Relaxed structures: Hg2AsI

Sheets with different numbers of (0001) layers were taken from layered Hg2AsI, stacked as in the bulk. Indices refer to the conventional cell of the ordered crystal (R3m). Each sheet stands free in vacuum, and its atoms and in-plane lattice relaxed.

A sheet of Hg2AsI (R3m), 1 layer, unstable to distortion according to a learned potential, relaxed in PBE+D3(BJ):
4
Lattice="4.5236 0 0 -2.2618 3.9176 0 0 0 17.3139" pbc="T T F"
I 2.262 1.306 6.567
Hg 0 0 8.134
As 0 0 10.691
Hg 0 2.612 10.721

A sheet of Hg2AsI (R3m), 2 layers, relaxed in PBE+D3(BJ):
8
Lattice="4.5219 0 0 -2.261 3.9161 0 0 0 25.2826" pbc="T T F"
I 2.261 1.305 6.716
Hg 0 0 8.28
As 0 0 10.835
Hg 0 2.611 10.912
I 0 2.611 14.374
Hg 2.261 1.305 15.949
Hg 0 0 18.529
As 2.261 1.305 18.507

A sheet of Hg2AsI (R3m), 3 layers, relaxed in PBE+D3(BJ):
12
Lattice="4.5222 0 0 -2.2611 3.9163 0 0 0 33.2513" pbc="T T F"
I 2.261 1.305 6.871
Hg 0 0 8.435
As 0 0 10.989
Hg 0 2.611 11.089
I 0 2.611 14.52
Hg 2.261 1.305 16.111
Hg 0 0 18.734
As 2.261 1.305 18.659
I 0 0 22.168
Hg 0 2.611 23.748
Hg 2.261 1.305 26.333
As 0 2.611 26.307
